Relaxed structures: GaAlN2

In GaAlN2, one N atom in 12 (site 3 of 6) was replaced by C or As. All runs used one cell of 24 atoms, in which the atoms and the lattice relaxed.

GaAlN2 (P1), relaxed in r2SCAN (VASP):
24
Lattice="0.0004 3.1463 -5.095 -0.0005 3.1461 5.0949 8.1641 1.5729 -0.0008" pbc="T T T"
N 1.864 3.146 -4.429
Al 1.822 3.146 -2.537
Ga 7.262 3.146 -2.546
Ga 4.517 4.719 -2.54
N 0.954 1.573 -1.956
N 0.954 4.719 -1.957
N 3.583 3.146 -1.881
N 6.345 4.719 -1.88
Ga 0.92 1.573 0.007
Al 6.336 1.573 0.009
Al 3.636 3.146 0.014
Ga 0.919 4.719 0.007
Al 6.336 4.719 0.009
Al 3.636 6.292 0.014
N 4.533 1.573 0.586
N 7.214 3.146 0.59
N 4.533 4.719 0.586
N 7.214 6.292 0.59
N 1.863 3.146 0.666
Ga 7.261 3.146 2.549
Al 1.822 3.146 2.558
Ga 4.516 4.719 2.555
N 3.583 3.146 3.214
N 6.345 4.719 3.215

GaAlN2 (started in P1), relaxed in PBEsol (VASP) (doubtful: it relaxed to a cell whose proportions differ from the given one's by over 8%):
{"group": "Cm", "cell": {"a": 16.329, "b": 3.147, "c": 5.096, "beta": 90.0}, "sites": [["Al", "2a", 0.1118, 0, 0.9979], ["Al", "2a", 0.2774, 0.5, 0.997], ["Al", "2a", 0.3885, 0.5, 0.4978], ["Ga", "2a", 0.0553, 0.5, 0.4997], ["Ga", "2a", 0.2232, 0, 0.4985], ["Ga", "2a", 0.4438, 0, 0.9988], ["N", "2a", 0.0578, 0.5, 0.8833], ["N", "2a", 0.1113, 0, 0.3699], ["N", "2a", 0.2224, 0, 0.8838], ["N", "2a", 0.2802, 0.5, 0.37], ["N", "2a", 0.3864, 0.5, 0.8702], ["N", "2a", 0.442, 0, 0.383]]}

C substituting for N (site 3 of 6) in GaAlN2 (P1), 1 in 12, spin-polarized, relaxed in r2SCAN (VASP):
24
Lattice="0.039 3.1572 -5.1179 -0.0085 3.1832 5.1338 8.1792 1.6249 -0.0342" pbc="T T T"
N 1.879 3.141 -4.449
Ga 7.287 3.226 -2.609
Al 1.846 3.162 -2.549
Ga 4.517 4.779 -2.542
N 0.967 1.586 -1.974
N 0.986 4.75 -1.966
N 3.602 3.17 -1.859
N 6.381 4.797 -1.902
Al 6.403 1.66 -0.091
Ga 0.951 1.59 -0.004
Al 3.664 3.241 0.024
Ga 0.938 4.757 0.001
Al 6.362 4.804 -0.002
Al 3.648 6.303 0.018
N 7.264 3.225 0.548
C 4.563 1.547 0.616
N 4.564 4.766 0.611
N 7.245 6.395 0.56
N 1.883 3.174 0.676
Ga 7.266 3.206 2.513
Al 1.814 3.181 2.575
Ga 4.522 4.773 2.595
N 3.561 3.196 3.248
N 6.385 4.809 3.166

C substituting for N (site 3 of 6) in GaAlN2 (P1), 1 in 12, spin-polarized, relaxed in PBEsol (VASP) (doubtful: it relaxed to a cell whose proportions differ from the given one's by over 8%):
24
Lattice="0.0094 3.1555 -5.1226 0.0008 3.1547 5.1221 8.2191 1.5907 -0.007" pbc="T T T"
N 1.848 3.14 -4.461
Al 1.835 3.155 -2.559
Ga 7.319 3.18 -2.574
Ga 4.563 4.737 -2.55
N 0.958 1.581 -1.963
N 0.962 4.733 -1.97
N 3.606 3.161 -1.89
N 6.407 4.747 -1.877
Ga 0.939 1.584 -0.001
Al 6.43 1.601 -0.028
Al 3.636 3.188 0.008
Ga 0.917 4.73 -0.01
Al 6.383 4.746 0.022
Al 3.631 6.288 0.011
C 4.583 1.575 0.613
N 7.302 3.177 0.585
N 4.569 4.736 0.614
N 7.288 6.32 0.59
N 1.857 3.169 0.664
Ga 7.313 3.157 2.542
Al 1.829 3.157 2.566
Ga 4.556 4.736 2.593
N 3.6 3.158 3.232
N 6.412 4.746 3.191

As substituting for N (site 3 of 6) in GaAlN2 (P1), 1 in 12, relaxed in r2SCAN (VASP):
24
Lattice="0.007 3.2185 -5.2125 -0.0108 3.2167 5.2114 8.3744 1.6039 -0.0145" pbc="T T T"
N 1.821 3.175 -4.546
Al 1.846 3.216 -2.628
Ga 7.467 3.255 -2.649
Ga 4.657 4.828 -2.313
N 0.983 1.612 -2.013
N 0.971 4.82 -2.027
N 3.603 3.217 -1.907
N 6.573 4.823 -1.833
Al 6.829 1.61 -0.169
Ga 0.993 1.635 -0.022
Al 3.568 3.387 -0.033
Ga 0.9 4.793 -0.029
Al 3.551 6.264 -0.03
Al 6.514 4.819 0.059
N 7.501 3.227 0.565
N 4.612 4.827 0.603
N 7.451 6.419 0.578
As 4.736 1.608 0.656
N 1.846 3.257 0.684
Ga 7.455 3.169 2.544
Al 1.833 3.216 2.597
Ga 4.597 4.824 2.657
N 6.557 4.819 3.154
N 3.592 3.215 3.31

As substituting for N (site 3 of 6) in GaAlN2 (P1), 1 in 12, relaxed in PBEsol (VASP) (doubtful: it relaxed to a cell whose proportions differ from the given one's by over 8%):
24
Lattice="0.0068 3.2178 -5.2125 -0.0111 3.216 5.2114 8.3731 1.6028 -0.0146" pbc="T T T"
N 1.809 3.175 -4.55
Ga 7.464 3.257 -2.653
Al 1.843 3.216 -2.629
Ga 4.66 4.827 -2.308
N 0.975 1.612 -2.009
N 0.963 4.818 -2.022
N 3.608 3.216 -1.913
N 6.573 4.821 -1.833
Al 6.842 1.611 -0.179
Ga 0.993 1.636 -0.024
Al 3.565 3.387 -0.032
Ga 0.897 4.789 -0.031
Al 3.546 6.261 -0.028
Al 6.51 4.816 0.067
N 7.507 3.227 0.569
N 4.612 4.826 0.616
N 7.454 6.417 0.582
As 4.745 1.607 0.656
N 1.837 3.255 0.681
Ga 7.451 3.165 2.542
Al 1.829 3.214 2.598
Ga 4.598 4.822 2.663
N 6.556 4.818 3.14
N 3.597 3.214 3.306
